Relaxed structures: Si2C

Films of Si2C with (010) faces were cut to different thicknesses. Each has the bulk's composition, and bare surfaces. Indices refer to the conventional cell of the ordered crystal (C2221). The in-plane lattice was held at the bulk's, and all atoms relaxed.

Si2C (C2221), relaxed in PBE (GPAW):
{"group": "C222_1", "cell": {"a": 7.146, "b": 7.321, "c": 5.726}, "sites": [["C", "8c", 0.2292, 0.1227, 0.2738], ["Si", "4a", 0.1067, 0.5, 0], ["Si", "4b", 0, 0.0228, 0.75], ["Si", "8c", 0.1242, 0.2696, 0.5213]]}

The (010) surface of Si2C (C2221), 3.7 Å film, relaxed in PBE (GPAW):
12
Lattice="5.7262 0 0 0 7.1464 0 0 0 16.3707" pbc="T T F"
Si 4.121 1.197 6.928
Si 1.605 5.95 6.928
C 5.654 1.794 7.906
C 0.073 5.352 7.906
Si 2.863 3.573 8.13
Si 1.432 0.829 8.185
Si 0 3.573 8.241
Si 4.295 6.317 8.185
C 2.936 1.794 8.464
C 2.79 5.352 8.464
Si 4.469 1.197 9.443
Si 1.258 5.95 9.443

The (010) surface of Si2C (C2221), 7.3 Å film, relaxed in PBE (GPAW):
24
Lattice="5.7262 0 0 0 7.1464 0 0 0 20.0282" pbc="T T F"
Si 4.137 1.561 6.943
Si 1.589 5.585 6.943
C 0.106 1.855 7.504
C 5.62 5.292 7.504
Si 2.863 3.573 8.047
Si 1.495 0.8 8.102
Si 4.231 6.347 8.102
Si 0 3.573 8.206
C 2.618 1.978 9.152
C 3.108 5.168 9.152
Si 4.072 0.898 9.814
Si 1.654 6.248 9.814
Si 1.209 2.675 10.214
Si 4.518 4.471 10.214
C 5.481 1.595 10.876
C 0.245 5.552 10.876
Si 2.863 0 11.822
Si 4.358 2.774 11.926
Si 1.368 4.373 11.926
Si 0 0 11.981
C 2.969 1.719 12.525
C 2.757 5.428 12.525
Si 1.274 2.012 13.085
Si 4.452 5.134 13.085

The (010) surface of Si2C (C2221), 11.0 Å film, relaxed in PBE (GPAW):
36
Lattice="5.7262 0 0 0 7.1464 0 0 0 23.6857" pbc="T T F"
Si 4.107 1.172 6.55
Si 1.619 5.975 6.55
C 5.507 1.785 7.728
C 0.219 5.362 7.728
Si 1.478 0.86 8.039
Si 2.863 3.573 8.036
Si 4.248 6.287 8.039
Si 0 3.573 8.292
C 2.689 1.939 9.117
C 3.037 5.207 9.117
Si 4.454 1.13 9.297
Si 1.272 6.017 9.297
Si 1.321 2.687 10.192
Si 4.405 4.459 10.192
C 5.523 1.639 10.832
C 0.203 5.507 10.832
Si 0 0 11.804
Si 4.295 2.743 11.843
Si 1.432 4.403 11.843
Si 2.863 0 11.881
C 3.066 1.639 12.854
C 2.66 5.507 12.854
Si 1.542 2.687 13.493
Si 4.184 4.459 13.493
Si 4.135 1.13 14.389
Si 1.591 6.017 14.389
C 0.174 1.939 14.569
C 5.552 5.207 14.569
Si 2.863 3.573 15.394
Si 1.385 0.86 15.647
Si 0 3.573 15.649
Si 4.341 6.287 15.647
C 3.082 1.785 15.958
C 2.644 5.362 15.958
Si 4.482 1.172 17.136
Si 1.244 5.975 17.136
